Orthorhombic La2FeMo3C4 from first principles

This crystal was derived from LaFe2C2 (I4/mmm) by replacing 75% of the Fe by Mo in an ordered pattern.

How was it computed?
The geometry is from r2SCAN (500 eV cutoff) under symmetry constraints. Values from PBEsol and the machine-learned potential MACE-MPA-0 follow a separate relaxation.

Computing times, on virtual CPUs of a shared AMD EPYC server
Method | k-points | One run
r2SCAN | 7×7×7 | 83 s on 1 CPU
PBEsol | 7×7×7 | 48 s on 1 CPU
r2SCAN (second run) | 7×7×7 | 99 s on 1 CPU
MACE-MPA-0 | n/a | under 1 s on 1 CPU
One run is the wall time to compute the 10-atom cell from scratch, at fixed geometry with those k-points, plus any analysis of its bands, orbitals and charges, which differs between methods.

The properties listed below are for a state with no moment on Fe. The formation energy's elemental references include diamond-cubic C. The density of states is a broadened average over interpolated bands, and can be 20% or more from the value at the Fermi level itself.

What does the calculation predict?
Property | r2SCAN | PBEsol | MACE-MPA-0
Formation energy (eV/atom) | 0.042 | 0.026 | 0.008
Volume per atom (Å³) | 14.73 | 14.40 | 14.88
Density of states within 0.4 eV of E_F (states/eV per atom) | 0.65 | 0.68 | n/a

It has no band gap in r2SCAN, and the states at the Fermi level are mainly Mo d and Fe d.

What is known of its stability?
At 0 K, r2SCAN finds no imaginary vibration at the zone centre, though PBEsol finds it unstable against strain. In r2SCAN it is unstable against its elements.

Where are the atoms?
The crystal is orthorhombic (C222). Its primitive cell in JSON:
{"lattice_angstrom": [[3.6152, 3.6152, 0.0], [3.62, -3.62, 0.0], [-1.8076, -1.8076, -5.6294]], "species": ["C", "C", "C", "C", "Mo", "Mo", "Mo", "Fe", "La", "La"], "fractional": [[0.6282, 0.9781, 0.3028], [0.1746, 0.5219, 0.3028], [0.8254, 0.5219, 0.6972], [0.3718, 0.9781, 0.6972], [0.5, 0.25, 0.5], [0.0, 0.75, 0.5], [0.0, 0.25, 0.5], [0.5, 0.75, 0.5], [0.0, 0.9905, 0.0], [0.5, 0.5095, 0.0]]}